Crystal record: SnGe2SeTeS (Cm)

SnGe2SeTeS was derived from SnGe2SeTe2 (Cm; itself made from GeTe by substitution) by replacing 50% of the Te by S in an ordered pattern.

Method
Structure relaxed by PBEsol in our DFT code. Relaxed separately: the machine-learned potential MACE-MPA-0 and r2SCAN (our DFT code).

Computing times, on virtual CPUs of a shared AMD EPYC server
Method | k-points | One run
PBEsol (our DFT code) | 7×7×7 | 2.4 min on 2 CPUs
r2SCAN (our DFT code) | 7×7×7 | 2.4 min on 2 CPUs
MGGAC (VASP) | 7×7×7 | not given
HSE06 (our DFT code) | 7×7×7 | 2.5 min on 16 CPUs
HISS (our DFT code) | 7×7×7 | 2.3 min on 16 CPUs
MACE-MPA-0 | n/a | under 1 s on 1 CPU
One run is the wall time to compute the 12-atom cell from scratch, at fixed geometry with those k-points, plus any analysis of its bands, orbitals and charges, which differs between methods.

Spin-orbit coupling is left out of the properties listed below, though the crystal holds Te. The formation energy's elemental references include the S8 molecule. The density of states is a broadened average over interpolated bands, and can be 20% or more from the value at the Fermi level itself.

Structure
{"space_group": "Cm (No. 8)", "abc_angstrom": [22.054, 4.032, 6.804], "angles": [90, 105.92, 90], "sites": [["Ge", "2a", 0.8276, 0, 0.1149], ["Ge", "2a", 0.3232, 0, 0.6673], ["Ge", "2a", 0.6632, 0, 0.2973], ["Ge", "2a", 0.1708, 0, 0.8324], ["Se", "2a", 0.9038, 0, 0.5646], ["Se", "2a", 0.4267, 0, 0.0735], ["Sn", "2a", 0.9986, 0, 0.9566], ["Sn", "2a", 0.485, 0, 0.4874], ["S", "2a", 0.7598, 0, 0.7584], ["Te", "2a", 0.2596, 0, 0.2482], ["S", "2a", 0.613, 0, 0.9368], ["Te", "2a", 0.0896, 0, 0.4156]]}

Properties
Property | PBEsol | MACE-MPA-0 | r2SCAN
Band gap (eV) | 0.00 | n/a | 0.17
Formation energy (eV/atom) | −0.239 | −0.238 | −0.187
Volume per atom (Å³) | 24.24 | 26.10 | 26.39
Density of states within 0.4 eV of E_F (states/eV per atom) | 0.09 | n/a | n/a

It has no band gap in PBEsol.

Stability
The polar vibrations of monochalcogenides of Ge, Sn or Pb are sensitive to the pseudopotential, the basis and, with a narrow gap or none, the k-mesh. Under one functional, two programs can differ on them by tens of cm⁻¹, and even on whether the cell is stable, so a difference between methods needn't come from the functional. At 0 K, PBEsol finds it unstable, with imaginary vibration at the zone centre (down to 57i cm⁻¹).